Relaxed structures: HfZrO4

In HfZrO4, one Hf atom in 4 was replaced by Si, Sc or Ti. All runs used one cell of 24 atoms, in which the atoms and the lattice relaxed.

Si substituting for Hf in HfZrO4 (Cmmm), 1 in 4, relaxed in PBE (Quantum ESPRESSO):
{"group": "Immm", "cell": {"a": 6.805, "b": 6.826, "c": 12.746}, "sites": [["Hf", "2b", 0, 0.5, 0.5], ["Hf", "4j", 0, 0.5, 0.2424], ["O", "4g", 0, 0.2114, 0], ["O", "4h", 0, 0.1981, 0.5], ["O", "8l", 0, 0.1952, 0.2508], ["O", "8m", 0.1818, 0.5, 0.1062], ["O", "8m", 0.1931, 0.5, 0.3708], ["Si", "2d", 0, 0.5, 0], ["Zr", "4i", 0, 0, 0.1224], ["Zr", "4i", 0, 0, 0.3773]]}

Sc substituting for Hf in HfZrO4 (Cmmm), 1 in 4, relaxed in PBE (Quantum ESPRESSO):
{"group": "Immm", "cell": {"a": 6.919, "b": 6.923, "c": 13.011}, "sites": [["Hf", "2b", 0, 0.5, 0.5], ["Hf", "4j", 0, 0.5, 0.2471], ["O", "4g", 0, 0.1934, 0], ["O", "4h", 0, 0.1961, 0.5], ["O", "8l", 0, 0.1961, 0.25], ["O", "8m", 0.1938, 0.5, 0.3752], ["O", "8m", 0.1962, 0.5, 0.1272], ["Sc", "2d", 0, 0.5, 0], ["Zr", "4i", 0, 0, 0.1229], ["Zr", "4i", 0, 0, 0.3746]]}

Ti substituting for Hf in HfZrO4 (Cmmm), 1 in 4, relaxed in PBE (Quantum ESPRESSO):
{"group": "Immm", "cell": {"a": 6.869, "b": 6.884, "c": 12.872}, "sites": [["Hf", "2b", 0, 0.5, 0.5], ["Hf", "4j", 0, 0.5, 0.2461], ["O", "4e", 0.1964, 0, 0], ["O", "4f", 0.2024, 0, 0.5], ["O", "8l", 0, 0.3065, 0.3732], ["O", "8l", 0, 0.3106, 0.1172], ["O", "8m", 0.1954, 0, 0.2497], ["Ti", "2d", 0, 0.5, 0], ["Zr", "4i", 0, 0, 0.124], ["Zr", "4i", 0, 0, 0.3762]]}
